Relaxed structures: TaPd6Zn

Hydrostatic pressure was applied to TaPd6Zn. The atoms and the lattice relaxed at each pressure.

TaPd6Zn (P4/mmm), relaxed in PBEsol:
{"group": "P4/mmm", "cell": {"a": 3.894, "c": 7.701}, "sites": [["Pd", "1c", 0.5, 0.5, 0], ["Pd", "1d", 0.5, 0.5, 0.5], ["Pd", "4i", 0, 0.5, 0.2475], ["Ta", "1a", 0, 0, 0], ["Zn", "1b", 0, 0, 0.5]]}

TaPd6Zn (P4/mmm), relaxed in r2SCAN+SOC:
{"group": "P4/mmm", "cell": {"a": 3.921, "c": 7.742}, "sites": [["Pd", "1c", 0.5, 0.5, 0], ["Pd", "1d", 0.5, 0.5, 0.5], ["Pd", "4i", 0, 0.5, 0.2469], ["Ta", "1a", 0, 0, 0], ["Zn", "1b", 0, 0, 0.5]]}

TaPd6Zn (P4/mmm), relaxed in HSE12s:
{"group": "P4/mmm", "cell": {"a": 3.917, "c": 7.758}, "sites": [["Pd", "1c", 0.5, 0.5, 0], ["Pd", "1d", 0.5, 0.5, 0.5], ["Pd", "4i", 0, 0.5, 0.2441], ["Ta", "1a", 0, 0, 0], ["Zn", "1b", 0, 0, 0.5]]}

TaPd6Zn (P4/mmm), relaxed in HSE06:
{"group": "P4/mmm", "cell": {"a": 3.922, "c": 7.762}, "sites": [["Pd", "1c", 0.5, 0.5, 0], ["Pd", "1d", 0.5, 0.5, 0.5], ["Pd", "4i", 0, 0.5, 0.2447], ["Ta", "1a", 0, 0, 0], ["Zn", "1b", 0, 0, 0.5]]}

TaPd6Zn (P4/mmm), at 3 GPa, relaxed in r2SCAN:
{"group": "P4/mmm", "cell": {"a": 3.902, "c": 7.699}, "sites": [["Pd", "1c", 0.5, 0.5, 0], ["Pd", "1d", 0.5, 0.5, 0.5], ["Pd", "4i", 0, 0.5, 0.2476], ["Ta", "1a", 0, 0, 0], ["Zn", "1b", 0, 0, 0.5]]}

TaPd6Zn (P4/mmm), at 3 GPa, relaxed in PBEsol:
{"group": "P4/mmm", "cell": {"a": 3.876, "c": 7.662}, "sites": [["Pd", "1c", 0.5, 0.5, 0], ["Pd", "1d", 0.5, 0.5, 0.5], ["Pd", "4i", 0, 0.5, 0.2482], ["Ta", "1a", 0, 0, 0], ["Zn", "1b", 0, 0, 0.5]]}

TaPd6Zn (P4/mmm), at 3 GPa, relaxed in r2SCAN+SOC:
{"group": "P4/mmm", "cell": {"a": 3.902, "c": 7.7}, "sites": [["Pd", "1c", 0.5, 0.5, 0], ["Pd", "1d", 0.5, 0.5, 0.5], ["Pd", "4i", 0, 0.5, 0.2476], ["Ta", "1a", 0, 0, 0], ["Zn", "1b", 0, 0, 0.5]]}

TaPd6Zn (P4/mmm), at 3 GPa, relaxed in HSE12s:
{"group": "P4/mmm", "cell": {"a": 3.898, "c": 7.711}, "sites": [["Pd", "1c", 0.5, 0.5, 0], ["Pd", "1d", 0.5, 0.5, 0.5], ["Pd", "4i", 0, 0.5, 0.2451], ["Ta", "1a", 0, 0, 0], ["Zn", "1b", 0, 0, 0.5]]}

TaPd6Zn (P4/mmm), at 3 GPa, relaxed in HSE06:
{"group": "P4/mmm", "cell": {"a": 3.903, "c": 7.715}, "sites": [["Pd", "1c", 0.5, 0.5, 0], ["Pd", "1d", 0.5, 0.5, 0.5], ["Pd", "4i", 0, 0.5, 0.2456], ["Ta", "1a", 0, 0, 0], ["Zn", "1b", 0, 0, 0.5]]}

TaPd6Zn (P4/mmm), at 6 GPa, relaxed in r2SCAN:
{"group": "P4/mmm", "cell": {"a": 3.885, "c": 7.662}, "sites": [["Pd", "1c", 0.5, 0.5, 0], ["Pd", "1d", 0.5, 0.5, 0.5], ["Pd", "4i", 0, 0.5, 0.2483], ["Ta", "1a", 0, 0, 0], ["Zn", "1b", 0, 0, 0.5]]}

TaPd6Zn (P4/mmm), at 6 GPa, relaxed in PBEsol:
{"group": "P4/mmm", "cell": {"a": 3.86, "c": 7.627}, "sites": [["Pd", "1c", 0.5, 0.5, 0], ["Pd", "1d", 0.5, 0.5, 0.5], ["Pd", "4i", 0, 0.5, 0.2488], ["Ta", "1a", 0, 0, 0], ["Zn", "1b", 0, 0, 0.5]]}

TaPd6Zn (P4/mmm), at 6 GPa, relaxed in r2SCAN+SOC:
{"group": "P4/mmm", "cell": {"a": 3.885, "c": 7.661}, "sites": [["Pd", "1c", 0.5, 0.5, 0], ["Pd", "1d", 0.5, 0.5, 0.5], ["Pd", "4i", 0, 0.5, 0.2483], ["Ta", "1a", 0, 0, 0], ["Zn", "1b", 0, 0, 0.5]]}

TaPd6Zn (P4/mmm), at 6 GPa, relaxed in HSE12s:
{"group": "P4/mmm", "cell": {"a": 3.881, "c": 7.669}, "sites": [["Pd", "1c", 0.5, 0.5, 0], ["Pd", "1d", 0.5, 0.5, 0.5], ["Pd", "4i", 0, 0.5, 0.2459], ["Ta", "1a", 0, 0, 0], ["Zn", "1b", 0, 0, 0.5]]}

TaPd6Zn (P4/mmm), at 6 GPa, relaxed in HSE06:
{"group": "P4/mmm", "cell": {"a": 3.885, "c": 7.674}, "sites": [["Pd", "1c", 0.5, 0.5, 0], ["Pd", "1d", 0.5, 0.5, 0.5], ["Pd", "4i", 0, 0.5, 0.2464], ["Ta", "1a", 0, 0, 0], ["Zn", "1b", 0, 0, 0.5]]}

TaPd6Zn (P4/mmm), at 9 GPa, relaxed in r2SCAN:
{"group": "P4/mmm", "cell": {"a": 3.868, "c": 7.628}, "sites": [["Pd", "1c", 0.5, 0.5, 0], ["Pd", "1d", 0.5, 0.5, 0.5], ["Pd", "4i", 0, 0.5, 0.2489], ["Ta", "1a", 0, 0, 0], ["Zn", "1b", 0, 0, 0.5]]}

TaPd6Zn (P4/mmm), at 9 GPa, relaxed in PBEsol:
{"group": "P4/mmm", "cell": {"a": 3.844, "c": 7.593}, "sites": [["Pd", "1c", 0.5, 0.5, 0], ["Pd", "1d", 0.5, 0.5, 0.5], ["Pd", "4i", 0, 0.5, 0.2493], ["Ta", "1a", 0, 0, 0], ["Zn", "1b", 0, 0, 0.5]]}

TaPd6Zn (P4/mmm), at 9 GPa, relaxed in r2SCAN+SOC:
{"group": "P4/mmm", "cell": {"a": 3.868, "c": 7.626}, "sites": [["Pd", "1c", 0.5, 0.5, 0], ["Pd", "1d", 0.5, 0.5, 0.5], ["Pd", "4i", 0, 0.5, 0.2489], ["Ta", "1a", 0, 0, 0], ["Zn", "1b", 0, 0, 0.5]]}

TaPd6Zn (P4/mmm), at 9 GPa, relaxed in HSE12s:
{"group": "P4/mmm", "cell": {"a": 3.864, "c": 7.631}, "sites": [["Pd", "1c", 0.5, 0.5, 0], ["Pd", "1d", 0.5, 0.5, 0.5], ["Pd", "4i", 0, 0.5, 0.2466], ["Ta", "1a", 0, 0, 0], ["Zn", "1b", 0, 0, 0.5]]}

TaPd6Zn (P4/mmm), at 9 GPa, relaxed in HSE06:
{"group": "P4/mmm", "cell": {"a": 3.869, "c": 7.636}, "sites": [["Pd", "1c", 0.5, 0.5, 0], ["Pd", "1d", 0.5, 0.5, 0.5], ["Pd", "4i", 0, 0.5, 0.2471], ["Ta", "1a", 0, 0, 0], ["Zn", "1b", 0, 0, 0.5]]}

TaPd6Zn (P4/mmm), at 12 GPa, relaxed in r2SCAN:
{"group": "P4/mmm", "cell": {"a": 3.853, "c": 7.593}, "sites": [["Pd", "1c", 0.5, 0.5, 0], ["Pd", "1d", 0.5, 0.5, 0.5], ["Pd", "4i", 0, 0.5, 0.2494], ["Ta", "1a", 0, 0, 0], ["Zn", "1b", 0, 0, 0.5]]}

TaPd6Zn (P4/mmm), at 12 GPa, relaxed in PBEsol:
{"group": "P4/mmm", "cell": {"a": 3.83, "c": 7.563}, "sites": [["Pd", "1c", 0.5, 0.5, 0], ["Pd", "1d", 0.5, 0.5, 0.5], ["Pd", "4i", 0, 0.5, 0.2497], ["Ta", "1a", 0, 0, 0], ["Zn", "1b", 0, 0, 0.5]]}

TaPd6Zn (P4/mmm), at 12 GPa, relaxed in r2SCAN+SOC:
{"group": "P4/mmm", "cell": {"a": 3.853, "c": 7.593}, "sites": [["Pd", "1c", 0.5, 0.5, 0], ["Pd", "1d", 0.5, 0.5, 0.5], ["Pd", "4i", 0, 0.5, 0.2494], ["Ta", "1a", 0, 0, 0], ["Zn", "1b", 0, 0, 0.5]]}

TaPd6Zn (P4/mmm), at 12 GPa, relaxed in HSE12s:
{"group": "P4/mmm", "cell": {"a": 3.849, "c": 7.596}, "sites": [["Pd", "1c", 0.5, 0.5, 0], ["Pd", "1d", 0.5, 0.5, 0.5], ["Pd", "4i", 0, 0.5, 0.2472], ["Ta", "1a", 0, 0, 0], ["Zn", "1b", 0, 0, 0.5]]}

TaPd6Zn (P4/mmm), at 12 GPa, relaxed in HSE06:
{"group": "P4/mmm", "cell": {"a": 3.854, "c": 7.601}, "sites": [["Pd", "1c", 0.5, 0.5, 0], ["Pd", "1d", 0.5, 0.5, 0.5], ["Pd", "4i", 0, 0.5, 0.2477], ["Ta", "1a", 0, 0, 0], ["Zn", "1b", 0, 0, 0.5]]}
